Mo2Co3NiSi6 (Pm)

This crystal was modelled from MoNi2Si3 (R3m; itself made from NiSi2 by substitution) by replacing 75% of the Ni by Co in an ordered pattern.

Method
VASP relaxed the cell in r2SCAN, with PBE PAW potentials (Si, Co, Ni, Mo_sv), a 450 eV cutoff, Gaussian smearing of 0.1 eV. A copy was also relaxed with PBEsol (VASP).

Computing times, on virtual CPUs of a shared Intel Xeon server
Method | k-points | One run
r2SCAN (VASP) | 8×5×5 | 3.9 min on 6 CPUs
PBEsol (VASP) | 8×5×5 | 2.8 min on 2 CPUs
SCAN+rVV10 (VASP) | 8×5×5 | 13 min on 2 CPUs
One run is the wall time to compute the 12-atom cell from scratch, at fixed geometry with those k-points, plus any analysis of its bands, orbitals and charges, which differs between methods.

The properties listed below are for a state with no moment on Co or Ni. The density of states is a broadened average over interpolated bands, and can be 20% or more from the value at the Fermi level itself.

Structure
data_Mo2Co3NiSi6
_symmetry_space_group_name_H-M 'Pm'
_symmetry_Int_Tables_number 6
_cell_length_a 6.599
_cell_length_b 3.811
_cell_length_c 6.759
_cell_angle_alpha 90
_cell_angle_beta 109.02
_cell_angle_gamma 90
loop_
_atom_site_label
_atom_site_fract_x
_atom_site_fract_y
_atom_site_fract_z
Si1 0.8789 0.5 0.1347
Si2 0.3757 0 0.1301
Si3 0.1188 0 0.3705
Si4 0.6279 0.5 0.3689
Si5 0.8748 0 0.6214
Si6 0.3744 0.5 0.6243
Co1 0.0002 0 0.0016
Co2 0.5013 0.5 0.0042
Co3 0.9999 0.5 0.4981
Ni1 0.497 0 0.4915
Mo1 0.1241 0.5 0.8764
Mo2 0.6272 0 0.8783

Properties
Formation energy (eV/atom): r2SCAN gives −0.310, PBEsol gives −0.431
Volume per atom (Å³): r2SCAN gives 13.39, PBEsol gives 13.32
Density of states within 0.4 eV of E_F (states/eV per atom): r2SCAN gives 0.44, PBEsol gives 0.45

It has no band gap in r2SCAN, and the states at the Fermi level are mainly Co d and Mo d.

Stability
At 0 K, the machine-learned potential MACE-MPA-0 finds no imaginary vibration in a supercell of 24 atoms. Its r2SCAN energy of mixing from MoNi2Si3 and MoCo2Si3 in the R3m structure is +11 meV/atom.